BeZnS2 (Pmn21)

This crystal was modelled from HgZnS2 (Pmn21) by replacing Hg by Be.

We optimised the atoms and lattice with plane-wave r2SCAN in our DFT code, keeping the symmetry. We then ran the hybrid HSE06 (our DFT code) on the result. For comparison we relaxed it with PBEsol (our DFT code).

Computing times, on virtual CPUs of a shared AMD EPYC server
Method | k-points | One run
r2SCAN (our DFT code) | 7×4×5 | 31 s on 1 CPU
PBEsol (our DFT code) | 7×4×5 | 13 s on 1 CPU
SCAN (VASP) | 7×4×5 | not given
r2SCAN-L (VASP) | 7×4×5 | not given
TPSSh (VASP) | 4×2×3 | not given
HSE06 (our DFT code) | 4×2×3 | 31 s on 1 CPU
HSE06+BSE (VASP) | 11×5×8 | not given
One run is the wall time to compute the 8-atom cell from scratch, at fixed geometry with those k-points, plus any analysis of its bands, orbitals and charges, which differs between methods. The time of a method with +BSE in its name includes its semilocal bands and screening, but not the run whose gap it borrows.

The formation energy's elemental references include the S8 molecule. For the thermal conductivity, force constants were fitted to randomly displaced supercells, with k-meshes of their own, for the phonons' Boltzmann equation with three-phonon, four-phonon and isotope scattering. The crystal is perfect, ordered and at its 0 K volume, and conduction and scattering by electrons are left out. With r2SCAN or PBEsol, half of about 90 measured crystals came within a fifth and nine in ten within a factor of 2, not counting the softest and most anharmonic, for which no value is given. A random alloy can conduct several times less than an ordered one, and tens of times less if its masses differ widely. A learned potential lacks long-range dipole forces, and is typically 10 to 25% from DFT.

The crystal is orthorhombic (Pmn21). Its primitive cell in extended XYZ format, in Å:
8
Lattice="3.6139 0 0 0 7.2769 0 0 0 5.1256" pbc="T T T"
S 0 2.612 1.116
S 1.807 4.665 3.678
S 0 6.498 1.371
S 1.807 0.779 3.934
Zn 0 4.634 5.106
Zn 1.807 2.643 2.543
Be 0 0.838 5.121
Be 1.807 6.439 2.559

Band gap (eV): r2SCAN gives 3.30, HSE06 gives 3.91, PBEsol gives 2.69
Formation energy (eV/atom): r2SCAN gives −1.096, PBEsol gives −0.950
Volume per atom (Å³): r2SCAN gives 16.85, PBEsol gives 16.53
Mean lattice thermal conductivity at 300 K (W/(m K)): r2SCAN gives 20.2, PBEsol gives 20.8

In r2SCAN the gap is nearly direct; the valence edge is mainly S p. Excitons were added by the Bethe-Salpeter equation (HSE06+BSE, in VASP), on r2SCAN bands moved rigidly to the gap of HSE06. The equation's k-mesh and limited bands can put its refractive index 5% off, or 10% near the absorption edge. HSE06's gap is often 1 to 3 eV too narrow in a wide-gap crystal, and about 1 eV in a thin film, which puts the excitons too low by as much, and an index up to 15% too high. In HSE06+BSE, the mean refractive index at 589 nm is 2.45.

At 0 K, r2SCAN finds no imaginary vibration at the zone centre.